Relaxed structures: Ti2Cu3

Biaxial strain was applied to Ti2Cu3 in the (001) plane. Positive strain is tensile. The atoms and the rest of the lattice relaxed, so that the only stress is the imposed one.

Ti2Cu3 (P4/nmm), spin-polarized, relaxed in r2SCAN+D3(BJ):
{"group": "P4/nmm", "origin": 2, "cell": {"a": 3.094, "c": 13.826}, "sites": [["Cu", "2c", 0.25, 0.25, 0.1641], ["Cu", "2c", 0.25, 0.25, 0.5445], ["Cu", "2c", 0.25, 0.25, 0.7452], ["Ti", "2c", 0.25, 0.25, 0.3541], ["Ti", "2c", 0.25, 0.25, 0.9393]]}

Ti2Cu3 (P4/nmm), +1.2% biaxial strain in the (001) plane, spin-polarized, relaxed in r2SCAN:
{"group": "P4/nmm", "origin": 2, "cell": {"a": 3.155, "c": 13.773}, "sites": [["Cu", "2c", 0.25, 0.25, 0.1638], ["Cu", "2c", 0.25, 0.25, 0.5449], ["Cu", "2c", 0.25, 0.25, 0.7446], ["Ti", "2c", 0.25, 0.25, 0.3542], ["Ti", "2c", 0.25, 0.25, 0.9391]]}

Ti2Cu3 (P4/nmm), +1.2% biaxial strain in the (001) plane, spin-polarized, relaxed in PBEsol:
{"group": "P4/nmm", "origin": 2, "cell": {"a": 3.144, "c": 13.628}, "sites": [["Cu", "2c", 0.25, 0.25, 0.1634], ["Cu", "2c", 0.25, 0.25, 0.5451], ["Cu", "2c", 0.25, 0.25, 0.7442], ["Ti", "2c", 0.25, 0.25, 0.3542], ["Ti", "2c", 0.25, 0.25, 0.9392]]}

Ti2Cu3 (P4/nmm), +1.2% biaxial strain in the (001) plane, spin-polarized, relaxed in r2SCAN+D3(BJ):
{"group": "P4/nmm", "origin": 2, "cell": {"a": 3.131, "c": 13.675}, "sites": [["Cu", "2c", 0.25, 0.25, 0.1637], ["Cu", "2c", 0.25, 0.25, 0.5448], ["Cu", "2c", 0.25, 0.25, 0.7447], ["Ti", "2c", 0.25, 0.25, 0.3542], ["Ti", "2c", 0.25, 0.25, 0.9392]]}

Ti2Cu3 (P4/nmm), +1.2% biaxial strain in the (001) plane, spin-polarized, relaxed in HSE06:
{"group": "P4/nmm", "origin": 2, "cell": {"a": 3.163, "c": 13.906}, "sites": [["Cu", "2c", 0.25, 0.25, 0.1633], ["Cu", "2c", 0.25, 0.25, 0.5449], ["Cu", "2c", 0.25, 0.25, 0.745], ["Ti", "2c", 0.25, 0.25, 0.3542], ["Ti", "2c", 0.25, 0.25, 0.9403]]}

Ti2Cu3 (P4/nmm), +2.4% biaxial strain in the (001) plane, spin-polarized, relaxed in r2SCAN:
{"group": "P4/nmm", "origin": 2, "cell": {"a": 3.193, "c": 13.639}, "sites": [["Cu", "2c", 0.25, 0.25, 0.1633], ["Cu", "2c", 0.25, 0.25, 0.5453], ["Cu", "2c", 0.25, 0.25, 0.7441], ["Ti", "2c", 0.25, 0.25, 0.3542], ["Ti", "2c", 0.25, 0.25, 0.939]]}

Ti2Cu3 (P4/nmm), +2.4% biaxial strain in the (001) plane, spin-polarized, relaxed in PBEsol:
{"group": "P4/nmm", "origin": 2, "cell": {"a": 3.182, "c": 13.497}, "sites": [["Cu", "2c", 0.25, 0.25, 0.1629], ["Cu", "2c", 0.25, 0.25, 0.5455], ["Cu", "2c", 0.25, 0.25, 0.7438], ["Ti", "2c", 0.25, 0.25, 0.3542], ["Ti", "2c", 0.25, 0.25, 0.9391]]}

Ti2Cu3 (P4/nmm), +2.4% biaxial strain in the (001) plane, spin-polarized, relaxed in r2SCAN+D3(BJ):
{"group": "P4/nmm", "origin": 2, "cell": {"a": 3.168, "c": 13.543}, "sites": [["Cu", "2c", 0.25, 0.25, 0.1632], ["Cu", "2c", 0.25, 0.25, 0.5452], ["Cu", "2c", 0.25, 0.25, 0.7443], ["Ti", "2c", 0.25, 0.25, 0.3542], ["Ti", "2c", 0.25, 0.25, 0.9391]]}

Ti2Cu3 (P4/nmm), +2.4% biaxial strain in the (001) plane, spin-polarized, relaxed in HSE06:
{"group": "P4/nmm", "origin": 2, "cell": {"a": 3.2, "c": 13.769}, "sites": [["Cu", "2c", 0.25, 0.25, 0.1628], ["Cu", "2c", 0.25, 0.25, 0.5453], ["Cu", "2c", 0.25, 0.25, 0.7447], ["Ti", "2c", 0.25, 0.25, 0.354], ["Ti", "2c", 0.25, 0.25, 0.9401]]}

Ti2Cu3 (P4/nmm), +3.6% biaxial strain in the (001) plane, spin-polarized, relaxed in r2SCAN:
{"group": "P4/nmm", "origin": 2, "cell": {"a": 3.23, "c": 13.519}, "sites": [["Cu", "2c", 0.25, 0.25, 0.1627], ["Cu", "2c", 0.25, 0.25, 0.5456], ["Cu", "2c", 0.25, 0.25, 0.7437], ["Ti", "2c", 0.25, 0.25, 0.3541], ["Ti", "2c", 0.25, 0.25, 0.9389]]}

Ti2Cu3 (P4/nmm), +3.6% biaxial strain in the (001) plane, spin-polarized, relaxed in PBEsol:
{"group": "P4/nmm", "origin": 2, "cell": {"a": 3.219, "c": 13.381}, "sites": [["Cu", "2c", 0.25, 0.25, 0.1624], ["Cu", "2c", 0.25, 0.25, 0.5459], ["Cu", "2c", 0.25, 0.25, 0.7434], ["Ti", "2c", 0.25, 0.25, 0.3541], ["Ti", "2c", 0.25, 0.25, 0.939]]}

Ti2Cu3 (P4/nmm), +3.6% biaxial strain in the (001) plane, spin-polarized, relaxed in r2SCAN+D3(BJ):
{"group": "P4/nmm", "origin": 2, "cell": {"a": 3.205, "c": 13.424}, "sites": [["Cu", "2c", 0.25, 0.25, 0.1627], ["Cu", "2c", 0.25, 0.25, 0.5456], ["Cu", "2c", 0.25, 0.25, 0.7439], ["Ti", "2c", 0.25, 0.25, 0.3541], ["Ti", "2c", 0.25, 0.25, 0.939]]}

Ti2Cu3 (P4/nmm), +3.6% biaxial strain in the (001) plane, spin-polarized, relaxed in HSE06:
{"group": "P4/nmm", "origin": 2, "cell": {"a": 3.238, "c": 13.653}, "sites": [["Cu", "2c", 0.25, 0.25, 0.1622], ["Cu", "2c", 0.25, 0.25, 0.5458], ["Cu", "2c", 0.25, 0.25, 0.7444], ["Ti", "2c", 0.25, 0.25, 0.3539], ["Ti", "2c", 0.25, 0.25, 0.9401]]}

Ti2Cu3 (P4/nmm), +3.6% biaxial strain in the (001) plane, other dimensions held, spin-polarized, relaxed in r2SCAN:
{"group": "P4/nmm", "origin": 2, "cell": {"a": 3.23, "c": 13.926}, "sites": [["Cu", "2c", 0.25, 0.25, 0.1638], ["Cu", "2c", 0.25, 0.25, 0.5451], ["Cu", "2c", 0.25, 0.25, 0.7439], ["Ti", "2c", 0.25, 0.25, 0.3543], ["Ti", "2c", 0.25, 0.25, 0.939]]}

Ti2Cu3 (P4/nmm), +3.6% biaxial strain in the (001) plane, other dimensions held, spin-polarized, relaxed in PBEsol:
{"group": "P4/nmm", "origin": 2, "cell": {"a": 3.219, "c": 13.774}, "sites": [["Cu", "2c", 0.25, 0.25, 0.1635], ["Cu", "2c", 0.25, 0.25, 0.5454], ["Cu", "2c", 0.25, 0.25, 0.7434], ["Ti", "2c", 0.25, 0.25, 0.3543], ["Ti", "2c", 0.25, 0.25, 0.9389]]}

Ti2Cu3 (P4/nmm), +3.6% biaxial strain in the (001) plane, other dimensions held, spin-polarized, relaxed in r2SCAN+D3(BJ):
{"group": "P4/nmm", "origin": 2, "cell": {"a": 3.205, "c": 13.826}, "sites": [["Cu", "2c", 0.25, 0.25, 0.1637], ["Cu", "2c", 0.25, 0.25, 0.5451], ["Cu", "2c", 0.25, 0.25, 0.744], ["Ti", "2c", 0.25, 0.25, 0.3543], ["Ti", "2c", 0.25, 0.25, 0.939]]}

Ti2Cu3 (P4/nmm), +3.6% biaxial strain in the (001) plane, other dimensions held, spin-polarized, relaxed in HSE06:
{"group": "P4/nmm", "origin": 2, "cell": {"a": 3.238, "c": 14.064}, "sites": [["Cu", "2c", 0.25, 0.25, 0.1629], ["Cu", "2c", 0.25, 0.25, 0.5453], ["Cu", "2c", 0.25, 0.25, 0.7448], ["Ti", "2c", 0.25, 0.25, 0.3542], ["Ti", "2c", 0.25, 0.25, 0.9405]]}
